Relaxed structures: Sc2InAlO6

One point defect at a time was put into Sc2InAlO6: Sc vacancy (site 1 of 2); In-on-Sc antisite (site 1 of 2); Sc interstitial. The perfect cell has 40 atoms. Its lattice was held, and the atoms relaxed.

A neutral Sc vacancy (site 1 of 2) in Sc2InAlO6 (R3), 40-atom cell, spin-polarized, relaxed in PBEsol (Quantum ESPRESSO):
{"group": "R3", "cell": {"a": 10.455, "c": 13.962}, "sites": [["Al", "3a", 0, 0, 0.3499], ["Al", "9b", 0.1633, 0.3344, 0.6849], ["In", "3a", 0, 0, 0.8305], ["In", "9b", 0.0005, 0.4978, 0.8602], ["O", "9b", 0.0015, 0.6853, 0.0816], ["O", "9b", 0.0043, 0.181, 0.0802], ["O", "9b", 0.0154, 0.1801, 0.7513], ["O", "9b", 0.0247, 0.3361, 0.5897], ["O", "9b", 0.0315, 0.8126, 0.5905], ["O", "9b", 0.1426, 0.1401, 0.2562], ["O", "9b", 0.168, 0.0183, 0.416], ["O", "9b", 0.17, 0.6922, 0.5851], ["Sc", "3a", 0, 0, 0.1399], ["Sc", "9b", 0.0026, 0.5041, 0.6455], ["Sc", "9b", 0.0034, 0.5017, 0.1366]]}

A neutral In-on-Sc antisite (site 1 of 2) in Sc2InAlO6 (R3), 40-atom cell, relaxed in PBEsol (Quantum ESPRESSO):
{"group": "R3", "cell": {"a": 10.455, "c": 13.962}, "sites": [["Al", "3a", 0, 0, 0.3496], ["Al", "9b", 0.1672, 0.8318, 0.6827], ["In", "3a", 0, 0, 0.6434], ["In", "3a", 0, 0, 0.8585], ["In", "9b", 0.002, 0.4998, 0.8588], ["O", "9b", 0.0016, 0.1811, 0.0805], ["O", "9b", 0.0021, 0.6831, 0.0806], ["O", "9b", 0.0153, 0.1687, 0.7484], ["O", "9b", 0.0255, 0.8294, 0.5877], ["O", "9b", 0.0267, 0.3356, 0.5883], ["O", "9b", 0.1429, 0.1398, 0.255], ["O", "9b", 0.1648, 0.6898, 0.5881], ["O", "9b", 0.1678, 0.0147, 0.4143], ["Sc", "3a", 0, 0, 0.1396], ["Sc", "9b", 0.0001, 0.5009, 0.139], ["Sc", "9b", 0.0001, 0.5, 0.646]]}

A neutral Sc interstitial in Sc2InAlO6 (R3), 40-atom cell, spin-polarized, relaxed in PBEsol (Quantum ESPRESSO):
{"group": "R3", "cell": {"a": 10.455, "c": 13.962}, "sites": [["Al", "3a", 0, 0, 0.3229], ["Al", "9b", 0.0001, 0.5035, 0.3471], ["In", "3a", 0, 0, 0.9054], ["In", "9b", 0.0086, 0.5079, 0.8645], ["O", "9b", 0.0027, 0.1827, 0.0746], ["O", "9b", 0.0075, 0.6817, 0.0805], ["O", "9b", 0.016, 0.8517, 0.5904], ["O", "9b", 0.0186, 0.1874, 0.7468], ["O", "9b", 0.0285, 0.3362, 0.5849], ["O", "9b", 0.1276, 0.6904, 0.5861], ["O", "9b", 0.1481, 0.1297, 0.2432], ["O", "9b", 0.1528, 0.0039, 0.4081], ["Sc", "3a", 0, 0, 0.1232], ["Sc", "3a", 0, 0, 0.5068], ["Sc", "3a", 0, 0, 0.7], ["Sc", "9b", 0.1652, 0.3347, 0.9807], ["Sc", "9b", 0.1695, 0.3414, 0.4732]]}
